Crystal record: Mg2Zn2CdS5 (Cm)

Mg2Zn2CdS5 was built from Mg2Zn3S5 (Imm2; itself made from ZnS by substitution) by replacing 33.3% of the Zn by Cd in an ordered pattern.

We optimised the atoms and lattice with plane-wave r2SCAN in our DFT code, keeping the symmetry. We then ran the hybrid HSE06 (VASP) on the result. For comparison we relaxed it with PBEsol (our DFT code).

Computing times, on virtual CPUs of a shared Intel Xeon server
Method | k-points | One run
r2SCAN (our DFT code) | 6×6×6 | 3.1 min on 2 CPUs
PBEsol (our DFT code) | 6×6×6 | 3.1 min on 1 CPU
mBJ (VASP) | 6×6×6 | not given
MGGAC (VASP) | 6×6×6 | not given
M08-SO (VASP) | 4×4×4 | not given
HSE06 (VASP) | 4×4×4 | not given
One run is the wall time to compute the 10-atom cell from scratch, at fixed geometry with those k-points, plus any analysis of its bands, orbitals and charges, which differs between methods.

The formation energy's elemental references include the S8 molecule.

The crystal is monoclinic, Cm (No. 8), with a = 20.627 Å, b = 3.944 Å, c = 5.584 Å, β = 105.7°. Its sites are Mg 2a (0.8057, 0, 0.807), 2a (0.2017, 0, 0.206); S 2a (0.4924, 0, 0.222), 2a (0.9038, 0, 0.636), 2a (0.3039, 0, 0.062), 2a (0.7040, 0, 0.461), 2a (0.0962, 0, 0.876); Cd 2a (0.5955, 0, 0.592); Zn 2a (0.9957, 0, 0.991), 2a (0.4011, 0, 0.397).

At 0 K, r2SCAN finds no imaginary vibration at the zone centre. Its r2SCAN energy of mixing from Mg2Zn3S5 and Mg2Cd3S5 in the Imm2 structure is +4 meV/atom.

Band gap (eV): r2SCAN gives 2.70, HSE06 gives 3.29, PBEsol gives 2.09
Formation energy (eV/atom): r2SCAN gives −1.218, PBEsol gives −1.018
Volume per atom (Å³): r2SCAN gives 21.87, PBEsol gives 21.53
Mean static permittivity: r2SCAN gives 7.7, PBEsol gives 8.2

In r2SCAN the gap is nearly direct; the valence edge is mainly S p. M08-SO typically makes a semiconductor's gap 1.7 eV too wide. The hybrid M08-SO in the program VASP disagrees on the band gap, giving 4.90 eV.